Trigonal Co4Ga3Pb from first principles

Co4Ga3Pb was derived from Co4Ga3Sn (R-3m) by replacing Sn by Pb.

How was it computed?
We optimised the atoms and lattice with plane-wave r2SCAN in our DFT code, keeping the symmetry. For comparison we relaxed it with the hybrid HSE06 (our DFT code) and PBEsol (our DFT code).

Computing times, on virtual CPUs of a shared AMD EPYC server
Method | k-points | One run
r2SCAN (our DFT code) | 12×12×12 | 2 min on 1 CPU
PBEsol (our DFT code) | 12×12×12 | 78 s on 1 CPU
MVS (VASP) | 12×12×12 | not given
r2SCAN (our DFT code, second run) | 12×12×12 | 81 s on 1 CPU
HSE06 (our DFT code) | 10×10×10 | 38 s on 16 CPUs
PBEsol+DMFT (w2dynamics) | 10×10×10 | not given
One run is the wall time to compute the 8-atom cell from scratch, at fixed geometry with those k-points, plus any analysis of its bands, orbitals and charges, which differs between methods. DMFT's k-points and times are for primitive cells, which can have fewer atoms, and one run covers its bands and all the iterations of its loop.

The properties listed below are for a state with no moment on Co. HSE06 tends to make a metal's bands too wide and its moments too large, so a GGA is often nearer to measurement. The density of states is a broadened average over interpolated bands, and can be 20% or more from the value at the Fermi level itself.

Where are the atoms?
The crystal is trigonal, R-3m (No. 166, hexagonal axes), with a = 3.987 Å, c = 23.153 Å. Its sites are Co 6c (0, 0, 0.1039), 6c (0, 0, 0.3700); Ga 3a (0, 0, 0), 6c (0, 0, 0.2618); Pb 3b (0, 0, 1/2).

What is known of its stability?
At 0 K, PBEsol finds no imaginary vibration at the zone centre. In r2SCAN it is unstable against its elements.

What does the calculation predict?
Property | Method and value
Formation energy (eV/atom) | r2SCAN gives 0.119, HSE06 gives 0.257, PBEsol gives −0.051
Volume per atom (Å³) | r2SCAN gives 13.28, HSE06 gives 13.07, PBEsol gives 13.10
Bulk modulus (GPa) | r2SCAN gives 138, PBEsol gives 142
Density of states at E_F (states/eV per atom) | r2SCAN gives 0.64, HSE06 gives 0.33, PBEsol gives 0.68
Shear modulus (GPa) | r2SCAN gives 44, PBEsol gives 47
Debye temperature from elasticity (K) | r2SCAN gives 294, PBEsol gives 302

It has no band gap in r2SCAN, and the states at the Fermi level are mainly Co d. It has none in HSE06 either. The hybrid HISS in our DFT code has no result, as it relaxes the parent to another structure. Dynamical mean-field theory (PBEsol+DMFT in w2dynamics; U = 7.3 eV and J = 0.88 eV on Co d) describes the paramagnet at 600 K. Such results depend on U and J. The paramagnet is a Fermi liquid. It has a mass enhancement of 1.5 and no large unscreened d moment.